Computed properties of Sr4Se3Te (I4/mmm)

Sr4Se3Te was derived from Ba4Se3Te (I4/mmm) by replacing Ba by Sr.

The geometry is from HSE06 (VASP, 520 eV cutoff) under symmetry constraints. Single-point runs followed with GLLB-SC (GPAW). Values from r2SCAN (VASP) and the machine-learned potential PET-OMAD-S follow a separate relaxation.

Computing times, on virtual CPUs of a shared Intel Xeon server
Method | k-points | One run
HSE06 (VASP) | 2×2×2 | not given
r2SCAN (VASP) | 6×6×6 | not given
GLLB-SC (GPAW) | 6×6×6 | 5.3 min on 2 CPUs
TASK (GPAW) | 6×6×6 | 12 min on 4 CPUs
DD-r2SCANH (VASP) | 3×3×3 | not given
PET-OMAD-S | n/a | under 1 s on 1 CPU
One run is the wall time to compute the 8-atom cell from scratch, at fixed geometry with those k-points, plus any analysis of its bands, orbitals and charges, which differs between methods. One run of DD-r2SCANH (VASP) leaves out the run for its permittivity. Semilocal runs correct the energies, forces and stresses of HSE06 (VASP) for a coarse k-mesh, and a single run's time leaves them out.

Spin-orbit coupling is left out of the properties listed below, though the crystal holds Te. The HSE06 k-mesh is coarse, which can put its gap about 0.1 eV off.

Property | HSE06 | r2SCAN | PET-OMAD-S | GLLB-SC
Band gap (eV) | 2.88 | 2.48 | n/a | 4.13
Formation energy (eV/atom) | −2.162 | −2.267 | −1.972 | n/a
Volume per atom (Å³) | 32.59 | 32.73 | 31.38 | n/a
Bulk modulus (GPa) | 41 | 42 | 45 | n/a
Harmonic-mean hole mass (m_e) | n/a | n/a | n/a | 0.51
Shear modulus (GPa) | 27 | 28 | 26 | n/a
Debye temperature from elasticity (K) | 250 | 254 | 244 | n/a

In HSE06 the gap is direct; the valence edge is mainly Se p and Te p; the conduction edge is mainly Sr d.

At 0 K, PBEsol in the program GPAW finds no imaginary vibration at the zone centre.

The crystal is tetragonal (I4/mmm). Its primitive cell in POSCAR format:
Sr4Se3Te
1.0
-3.1972 3.1972 6.3761
3.1972 -3.1972 6.3761
3.1972 3.1972 -6.3761
Se Te Sr
3 1 4
Direct
0.5 0.5 0
0.75 0.25 0.5
0.25 0.75 0.5
0 0 0
0.5 0 0.5
0 0.5 0.5
0.2587 0.2587 0
0.7413 0.7413 0